Relaxed structures: InSe

The amount of Re in InSe was varied, by putting it in place of one Se atom in cells of 32 and 8 atoms. In each cell the atoms and the lattice relaxed.

InSe (P63/mmc), relaxed in rVV10:
{"group": "P6_3/mmc", "cell": {"a": 4.114, "c": 16.858}, "sites": [["In", "4f", "1/3", "2/3", 0.1659], ["Se", "4f", "1/3", "2/3", 0.5897]]}

Re substituting for Se in InSe (P63/mmc), 6.25% Re, spin-polarized, relaxed in r2SCAN+rVV10:
{"group": "P3m1", "cell": {"a": 8.044, "c": 16.255}, "sites": [["In", "1a", 0, 0, 0.1561], ["In", "1a", 0, 0, 0.3255], ["In", "1c", "2/3", "1/3", 0.6623], ["In", "1c", "2/3", "1/3", 0.831], ["In", "3d", 0.0029, 0.5014, 0.1766], ["In", "3d", 0.1436, 0.2872, 0.6532], ["In", "3d", 0.1618, 0.3235, 0.8254], ["In", "3d", 0.5004, 0.0009, 0.3498], ["Re", "1a", 0, 0, 0.5337], ["Se", "1a", 0, 0, 0.9128], ["Se", "1c", "2/3", "1/3", 0.1008], ["Se", "1c", "2/3", "1/3", 0.4243], ["Se", "3d", 0.0043, 0.5021, 0.5917], ["Se", "3d", 0.0051, 0.5025, 0.9037], ["Se", "3d", 0.1538, 0.3077, 0.4238], ["Se", "3d", 0.1723, 0.3447, 0.0936]]}

Re substituting for Se in InSe (P63/mmc), 6.25% Re, spin-polarized, relaxed in rVV10:
{"group": "P3m1", "cell": {"a": 8.244, "c": 16.305}, "sites": [["In", "1a", 0, 0, 0.1492], ["In", "1a", 0, 0, 0.3217], ["In", "1c", "2/3", "1/3", 0.6622], ["In", "1c", "2/3", "1/3", 0.8335], ["In", "3d", 0.0021, 0.501, 0.1745], ["In", "3d", 0.143, 0.286, 0.6527], ["In", "3d", 0.1623, 0.3245, 0.8278], ["In", "3d", 0.5002, 0.0004, 0.3512], ["Re", "1a", 0, 0, 0.5319], ["Se", "1a", 0, 0, 0.9158], ["Se", "1c", "2/3", "1/3", 0.0972], ["Se", "1c", "2/3", "1/3", 0.4258], ["Se", "3d", 0.0044, 0.5022, 0.9072], ["Se", "3d", 0.0046, 0.5023, 0.592], ["Se", "3d", 0.1509, 0.3018, 0.4255], ["Se", "3d", 0.1733, 0.3466, 0.0901]]}

Re substituting for Se in InSe (P63/mmc), 25% Re, spin-polarized, relaxed in r2SCAN+rVV10:
8
Lattice="3.9069 0 0 -1.9534 3.3835 0 0 0 16.0318" pbc="T T T"
Se 1.953 1.128 1.547
In 0 2.256 2.858
In 0 2.256 5.648
Se 1.953 1.128 7.546
Re 0 2.256 8.457
In 1.953 1.128 10.377
In 1.953 1.128 13.169
Se 0 2.256 14.524

Re substituting for Se in InSe (P63/mmc), 25% Re, spin-polarized, relaxed in rVV10:
8
Lattice="3.9896 0 0 -1.9948 3.4551 0 0 0 16.3038" pbc="T T T"
Se 1.995 1.152 1.468
In 0 2.303 2.813
In 0 2.303 5.709
Se 1.995 1.152 7.694
Re 0 2.303 8.644
In 1.995 1.152 10.594
In 1.995 1.152 13.453
Se 0 2.303 14.839
